Zr8Fe3Pt (C222)

The starting structure is a calculated one, made by putting other elements into a structure from the Materials Project or the Crystallography Open Database and relaxing it with the learned potential PET-OMat.

r2SCAN: meta-GGA DFT (VASP), gave the structure
HSE06: hybrid DFT (VASP), at the r2SCAN geometry
PBEsol: plane-wave DFT (VASP), relaxed for itself
MACE-MPA-0: machine-learned potential, relaxed for itself

Computing times, on virtual CPUs of a shared Intel Xeon server
Method | k-points | One run
r2SCAN (VASP) | 7×7×4 | not given
r2SCAN (GPAW) | 7×7×4 | 13 min on 8 CPUs
PBEsol (VASP) | 7×7×4 | not given
OFR2 (VASP) | 7×7×4 | not given
LAK (VASP) | 7×7×4 | not given
HSE06 (VASP) | 6×6×4 | not given
MACE-MPA-0 | n/a | under 1 s on 1 CPU
One run is the wall time to compute the 12-atom cell from scratch, at fixed geometry with those k-points, plus any analysis of its bands, orbitals and charges, which differs between methods. HSE06 (VASP) takes its exact exchange from every second k-point along each axis.

The properties listed below are for a state with no moment on Fe. HSE06 tends to make a metal's bands too wide and its moments too large, so a GGA is often nearer to measurement. The density of states is a broadened average over interpolated bands, and can be 20% or more from the value at the Fermi level itself. The k-mesh alone can make changes of about 3% in the density of states, so its trend here is hardly resolved.

Orthorhombic, C222 (No. 21), with a = 5.728 Å, b = 8.978 Å, c = 8.949 Å
Fe 2a (0, 0, 0), 2b (0, 1/2, 0), 2c (0, 1/2, 1/2)
Zr 4k (1/4, 1/4, 0.575), 4k (1/4, 3/4, 0.071), 8l (0.255, 0.072, 0.239)
Pt 2d (0, 0, 1/2)

Formation energy (eV/atom): r2SCAN gives −0.184, PBEsol gives −0.323, MACE-MPA-0 gives −0.281
Volume per atom (Å³): r2SCAN gives 19.18, PBEsol gives 18.52, MACE-MPA-0 gives 19.26
Bulk modulus (GPa): MACE-MPA-0 gives 117
Density of states within 0.4 eV of E_F (states/eV per atom): r2SCAN gives 0.97, HSE06 gives 0.62, PBEsol gives 1.14

It has no band gap in r2SCAN, and the states at the Fermi level are mainly Zr d and Fe d. It has none in HSE06 either. The force field EAM has no result, as it relaxes the parent to another structure.

At 0 K, MACE-MPA-0 finds no imaginary vibration in a supercell of 48 atoms.